Computed properties of La4Se5S (Pm)

This crystal was built from Sc2Se3 (P21/m) by replacing 16.7% of the Se by S in an ordered pattern, then replacing Sc by La.

How was it computed?
HSE06: hybrid DFT (our DFT code), gave the structure
r2SCAN: meta-GGA DFT (our DFT code), relaxed for itself
PET-MAD-S 1.6: machine-learned potential, relaxed for itself

Computing times, on virtual CPUs of a shared AMD EPYC server
Method | k-points | One run
HSE06 (our DFT code) | 2×4×2 | 2.1 min on 1 CPU
r2SCAN (our DFT code) | 4×6×3 | 94 s on 1 CPU
TPSS (VASP) | 4×6×3 | not given
DD-RSH-CAM (our DFT code) | 2×4×2 | 2.6 min on 1 CPU
PET-MAD-S 1.6 | n/a | under 1 s on 1 CPU
One run is the wall time to compute the 10-atom cell from scratch, at fixed geometry with those k-points, plus any analysis of its bands, orbitals and charges, which differs between methods. One run of DD-RSH-CAM (our DFT code) leaves out the run for its permittivity. Semilocal runs correct the energies, forces and stresses of HSE06 (our DFT code) for a coarse k-mesh, and a single run's time leaves them out.

An atom moved by 1.0 Å as the cell relaxed, so its bonds may not be those that it was built with. The cell's proportions changed by 47% as it relaxed. The formation energy's elemental references include the S8 molecule. The HSE06 k-mesh is coarse, which can put its gap about 0.05 eV off.

Where are the atoms?
The crystal is monoclinic (Pm). Its primitive cell in POSCAR format:
La4Se5S
1.0
8.1692 0 0.8402
0 4.2635 0
-1.4075 0 8.4316
La S Se
4 1 5
Direct
0.1955 0.75 0.1465
0.8179 0.25 0.8568
0.2658 0.75 0.6127
0.7224 0.25 0.3807
0.4825 0.75 0.3344
0.5155 0.25 0.6695
0.8173 0.75 0.1074
0.1865 0.25 0.8956
0.8828 0.75 0.6207
0.1138 0.25 0.3757

What does the calculation predict?
Band gap (eV): HSE06 gives 1.54, r2SCAN gives 1.24
Formation energy (eV/atom): HSE06 gives −2.264, r2SCAN gives −2.321, PET-MAD-S 1.6 gives −2.317
Volume per atom (Å³): HSE06 gives 29.87, r2SCAN gives 30.14, PET-MAD-S 1.6 gives 30.02
Bulk modulus (GPa): PET-MAD-S 1.6 gives 53

In HSE06 the gap is direct. PBEsol in our DFT code disagrees on the band gap, giving 0.72 eV. Local-orbital PBEsol in the program SIESTA disagrees on the band gap, giving 0.85 eV. LMBJ in the program VASP has no result, as it failed a test of convergence.

What is known of its stability?
At 0 K, HSE06 finds no imaginary vibration at the zone centre.